Relaxed structures: BiSb3O4Br4

In a sheet of BiSb3O4Br4, one Sb atom in 6 (site 2 of 2) was replaced by Si, Sn or Pb. All runs used one cell of 24 atoms, in which the atoms and the in-plane lattice relaxed.

Si substituting for Sb (site 2 of 2) in a sheet of BiSb3O4Br4, 1 in 6, spin-polarized, relaxed in r2SCAN:
24
Lattice="-7.7033 0 0 0 -7.7033 0 0 0 18.5892" pbc="T T F"
Br -5.777 0 6.431
Br -5.777 -3.852 6.574
Br -1.926 -3.852 6.562
Br -1.926 0 6.574
Sb -7.611 -5.87 8.142
Sb -3.944 -5.87 8.142
Sb -7.611 -1.833 8.142
Sb -3.944 -1.833 8.142
Si -1.926 -3.852 9.061
O -1.926 -5.557 9.183
O -3.631 -3.852 9.183
O -0.221 -3.852 9.183
O -1.926 -2.147 9.183
O -5.777 -5.845 9.347
O -5.777 -1.858 9.347
O -7.636 0 9.347
O -3.919 0 9.347
Sb -5.777 0 10.496
Bi -5.777 -3.852 10.972
Bi -1.926 0 10.972
Br -3.818 -5.744 12.185
Br -0.034 -5.744 12.185
Br -3.818 -1.96 12.185
Br -0.034 -1.96 12.185

Si substituting for Sb (site 2 of 2) in a sheet of BiSb3O4Br4, 1 in 6, spin-polarized, relaxed in PBEsol:
24
Lattice="-7.6667 0 0 0 -7.6667 0 0 0 18.5892" pbc="T T F"
Br -5.75 0 6.479
Br -5.75 -3.833 6.604
Br -1.917 -3.833 6.624
Br -1.917 0 6.604
Sb -7.572 -5.844 8.135
Sb -3.928 -5.844 8.135
Sb -7.572 -1.822 8.135
Sb -3.928 -1.822 8.135
Si -1.917 -3.833 9.119
O -1.917 -5.548 9.225
O -3.632 -3.833 9.225
O -0.202 -3.833 9.225
O -1.917 -2.118 9.225
O -5.75 -5.791 9.349
O -5.75 -1.876 9.349
O -7.626 0 9.349
O -3.874 0 9.349
Sb -5.75 0 10.572
Bi -5.75 -3.833 10.857
Bi -1.917 0 10.857
Br -3.834 -5.751 12.13
Br 0.001 -5.751 12.13
Br -3.834 -1.916 12.13
Br 0.001 -1.916 12.13

Sn substituting for Sb (site 2 of 2) in a sheet of BiSb3O4Br4, 1 in 6, spin-polarized, relaxed in r2SCAN:
24
Lattice="-7.6543 0 0 0 -7.6543 0 0 0 18.5892" pbc="T T F"
Br -5.741 -3.827 6.514
Br -1.914 -3.827 6.468
Br -5.741 0 6.481
Br -1.914 0 6.514
Sb -3.814 -5.727 8.074
Sb -0.013 -5.727 8.074
Sb -3.814 -1.927 8.074
Sb -0.013 -1.927 8.074
O -5.741 -5.784 9.285
O -1.914 -5.72 9.272
O -3.806 -3.827 9.272
O -0.021 -3.827 9.272
O -5.741 -1.87 9.285
O -1.914 -1.935 9.272
O -7.611 0 9.285
O -3.871 0 9.285
Sn -1.914 -3.827 10.42
Sb -5.741 0 10.367
Bi -5.741 -3.827 10.622
Bi -1.914 0 10.622
Br -3.775 -5.688 12.134
Br -0.052 -5.688 12.134
Br -3.775 -1.966 12.134
Br -0.052 -1.966 12.134

Sn substituting for Sb (site 2 of 2) in a sheet of BiSb3O4Br4, 1 in 6, spin-polarized, relaxed in PBEsol:
24
Lattice="-7.6139 0 0 0 -7.6139 0 0 0 18.5892" pbc="T T F"
Br -5.71 -3.807 6.536
Br -1.903 -3.807 6.497
Br -5.71 0 6.513
Br -1.903 0 6.536
Sb -3.795 -5.698 8.066
Sb -0.012 -5.698 8.066
Sb -3.795 -1.916 8.066
Sb -0.012 -1.916 8.066
O -5.71 -5.75 9.286
O -1.903 -5.695 9.269
O -3.791 -3.807 9.269
O -0.016 -3.807 9.269
O -5.71 -1.864 9.286
O -1.903 -1.919 9.269
O -7.575 0 9.286
O -3.846 0 9.286
Sb -5.71 0 10.396
Sn -1.903 -3.807 10.451
Bi -5.71 -3.807 10.611
Bi -1.903 0 10.611
Br -3.763 -5.667 12.109
Br -0.044 -5.667 12.109
Br -3.763 -1.947 12.109
Br -0.044 -1.947 12.109

Pb substituting for Sb (site 2 of 2) in a sheet of BiSb3O4Br4, 1 in 6, relaxed in r2SCAN:
24
Lattice="-7.6617 0 0 0 -7.6617 0 0 0 18.5892" pbc="T T F"
Br -5.746 -3.831 6.436
Br -1.915 0 6.436
Br -1.915 -3.831 6.488
Br -5.746 0 6.479
Sb -3.789 -5.704 8.089
Sb -0.042 -5.704 8.089
Sb -3.789 -1.957 8.089
Sb -0.042 -1.957 8.089
O -1.915 -5.82 9.188
O -7.587 -3.831 9.188
O -3.905 -3.831 9.188
O -1.915 -1.841 9.188
O -5.746 -5.808 9.26
O -5.746 -1.853 9.26
O -7.6 0 9.26
O -3.893 0 9.26
Sb -5.746 0 10.342
Bi -5.746 -3.831 10.564
Bi -1.915 0 10.564
Pb -1.915 -3.831 10.873
Br -7.633 -5.775 12.185
Br -3.859 -5.775 12.185
Br -7.633 -1.887 12.185
Br -3.859 -1.887 12.185

Pb substituting for Sb (site 2 of 2) in a sheet of BiSb3O4Br4, 1 in 6, relaxed in PBEsol:
24
Lattice="-7.6176 0 0 0 -7.6176 0 0 0 18.5892" pbc="T T F"
Br -5.713 -3.809 6.476
Br -1.904 -3.809 6.511
Br -5.713 0 6.517
Br -1.904 0 6.476
Sb -3.776 -5.68 8.079
Sb -0.033 -5.68 8.079
Sb -3.776 -1.937 8.079
Sb -0.033 -1.937 8.079
O -1.904 -5.773 9.2
O -7.558 -3.809 9.2
O -3.869 -3.809 9.2
O -1.904 -1.844 9.2
O -5.713 -5.769 9.26
O -5.713 -1.848 9.26
O -7.561 0 9.26
O -3.865 0 9.26
Sb -5.713 0 10.382
Bi -5.713 -3.809 10.57
Bi -1.904 0 10.57
Pb -1.904 -3.809 10.814
Br -7.574 -5.757 12.149
Br -3.852 -5.757 12.149
Br -7.574 -1.861 12.149
Br -3.852 -1.861 12.149
